Crystal record: Rh2AuAg (P2/m)

Rh2AuAg was derived from Pt2AuAg (P2/m; itself made from PtAu by substitution) by replacing Pt by Rh.

Quantum ESPRESSO relaxed the cell in PBEsol, with GBRV 1.5 ultrasoft PBEsol pseudopotentials, cutoffs of 50 Ry for the orbitals and 400 Ry for the density, and Gaussian smearing of 0.1 eV. A copy was also relaxed with the machine-learned potential MACE-MPA-0.

Computing times, on virtual CPUs of a shared server
Method | k-points | One run
PBEsol (Quantum ESPRESSO) | 9×14×9 | 2.6 min on 8 CPUs
MACE-MPA-0 | n/a | under 1 s on 1 CPU
One run is the wall time to compute the 4-atom cell from scratch, at fixed geometry with those k-points, plus any analysis of its bands, orbitals and charges, which differs between methods.

The density of states is a broadened average over interpolated bands, and can be 20% or more from the value at the Fermi level itself. The Fermi velocity is from interpolated bands, which at times puts it 10 to 20% too low.

The crystal is monoclinic (P2/m). Its primitive cell in POSCAR format:
Rh2AuAg
1.0
4.7921 0 -0.0007
0 2.7584 0
-1.6135 0 4.5582
Ag Rh Au
1 2 1
Direct
0.5 0.5 0
0.5 0 0.5
0 0.5 0.5
0 0 0

At 0 K, MACE-MPA-0 finds no imaginary vibration in a supercell of 64 atoms. In PBEsol it is unstable against its elements.

Property | Method and value
Formation energy (eV/atom) | PBEsol gives 0.211, MACE-MPA-0 gives 0.199
Volume per atom (Å³) | PBEsol gives 15.06, MACE-MPA-0 gives 15.87
Bulk modulus (GPa) | MACE-MPA-0 gives 165
Density of states at E_F (states/eV per atom) | PBEsol gives 1.36
Mean Fermi velocity (10⁵ m/s) | PBEsol gives 3.2

It has no band gap in PBEsol, and the states at the Fermi level are mainly Rh d.